Computed properties of TbYCuInC (Pmmm)

This crystal was modelled from Y2FeInC (P4/mmm) by replacing Fe by Cu, then making a 1 + 1 superlattice of Y and Tb (100) planes (on the ordered crystal's own axes).

Structure relaxed by PBEsol in our DFT code. Also run on that structure: MVS (VASP). Relaxed separately: the machine-learned potential SevenNet-0.

Computing times, on virtual CPUs of a shared AMD EPYC server
Method | k-points | One run
PBEsol (our DFT code) | 9×7×7 | 60 s on 2 CPUs
MVS (VASP) | 9×7×7 | not given
r2SCAN (VASP) | 9×7×7 | not given
SevenNet-0 | n/a | under 1 s on 1 CPU
One run is the wall time to compute the 5-atom cell from scratch, at fixed geometry with those k-points, plus any analysis of its bands, orbitals and charges, which differs between methods.

The formation energy's elemental references include diamond-cubic C. PBEsol: Without U the 4f levels lie too near the Fermi level. MVS: Without U the 4f levels lie too near the Fermi level. MVS is the meta-GGA “made very simple”, a forerunner of SCAN. Bulk TbYCuInC (1 + 1 superlattice) was computed with parallel spins. At its relaxed geometry under PBEsol, the lower of two antiparallel starts ends within 15 meV per magnetic atom, so the true order is left open.

Orthorhombic, Pmmm (No. 47), with a = 3.867 Å, b = 4.941 Å, c = 4.984 Å
C 1b (1/2, 0, 0)
Cu 1a (0, 0, 0)
Tb 1f (1/2, 1/2, 0)
Y 1d (1/2, 0, 1/2)
In 1g (0, 1/2, 1/2)

At 0 K, SevenNet-0 finds it unstable, with imaginary vibration in a supercell of 80 atoms (down to 27i cm⁻¹).

Method | Formation energy (eV/atom) | Spin moment per atom (μB) | Volume per atom (Å³) | Bulk modulus (GPa)
PBEsol | −0.268 | 1.23 | 19.05 | n/a
SevenNet-0 | −0.276 | n/a | 20.42 | 84
MVS | n/a | 1.25 | n/a | n/a

It has no band gap in PBEsol, and the states at the Fermi level are mainly Tb f. The hybrid HSE06 in our DFT code has no result, as its electronic state failed the program's own checks. The hybrid HSE12s in our DFT code has no result, as its electronic state failed the program's own checks.